Relaxed structures: Sr2TiHfO6

Biaxial strain was applied to Sr2TiHfO6 in the (001) plane. Positive strain is tensile. Indices refer to the conventional cell of the ordered crystal (Amm2). On the cubic axes of the simpler crystal in which Ti and Hf aren't told apart, (001) is of the type {110}. The atoms and the rest of the lattice relaxed, so that the only stress is the imposed one.

Sr2TiHfO6 (Amm2), -2% biaxial strain in the (001) plane, relaxed in PBE (VASP):
{"group": "Amm2", "cell": {"a": 7.841, "b": 5.65, "c": 5.91}, "sites": [["Hf", "2a", 0, 0, 0.4964], ["O", "4c", 0.2604, 0, 0.4729], ["O", "4d", 0, 0.2462, 0.2363], ["O", "4e", 0.5, 0.2457, 0.7353], ["Sr", "4c", 0.2596, 0, 0.0228], ["Ti", "2b", 0.5, 0, 0.5287]]}

Sr2TiHfO6 (Amm2), -1% biaxial strain in the (001) plane, relaxed in PBE (VASP):
{"group": "Amm2", "cell": {"a": 7.921, "b": 5.708, "c": 5.864}, "sites": [["Hf", "2a", 0, 0, 0.4962], ["O", "4c", 0.2602, 0, 0.4756], ["O", "4d", 0, 0.2458, 0.2362], ["O", "4e", 0.5, 0.2453, 0.735], ["Sr", "4c", 0.2599, 0, 0.0213], ["Ti", "2b", 0.5, 0, 0.5276]]}

Sr2TiHfO6 (Amm2), +1% biaxial strain in the (001) plane, relaxed in PBE (VASP):
{"group": "Amm2", "cell": {"a": 8.081, "b": 5.823, "c": 5.777}, "sites": [["Hf", "2a", 0, 0, 0.496], ["O", "4c", 0.2598, 0, 0.48], ["O", "4d", 0, 0.2454, 0.2361], ["O", "4e", 0.5, 0.244, 0.7345], ["Sr", "4c", 0.2603, 0, 0.0183], ["Ti", "2b", 0.5, 0, 0.5261]]}

Sr2TiHfO6 (Amm2), +2% biaxial strain in the (001) plane, relaxed in PBE (VASP):
{"group": "Amm2", "cell": {"a": 8.161, "b": 5.881, "c": 5.737}, "sites": [["Hf", "2a", 0, 0, 0.4959], ["O", "4c", 0.2597, 0, 0.4817], ["O", "4d", 0, 0.2453, 0.2361], ["O", "4e", 0.5, 0.2431, 0.7343], ["Sr", "4c", 0.2604, 0, 0.0169], ["Ti", "2b", 0.5, 0, 0.5259]]}

Sr2TiHfO6 (Amm2), +2% biaxial strain in the (001) plane, other dimensions held, relaxed in PBE (VASP):
{"group": "Amm2", "cell": {"a": 8.161, "b": 5.881, "c": 5.819}, "sites": [["Hf", "2a", 0, 0, 0.4961], ["O", "4c", 0.2597, 0, 0.4791], ["O", "4d", 0, 0.2446, 0.2344], ["O", "4e", 0.5, 0.2428, 0.7315], ["Sr", "4c", 0.2601, 0, 0.0226], ["Ti", "2b", 0.5, 0, 0.5282]]}
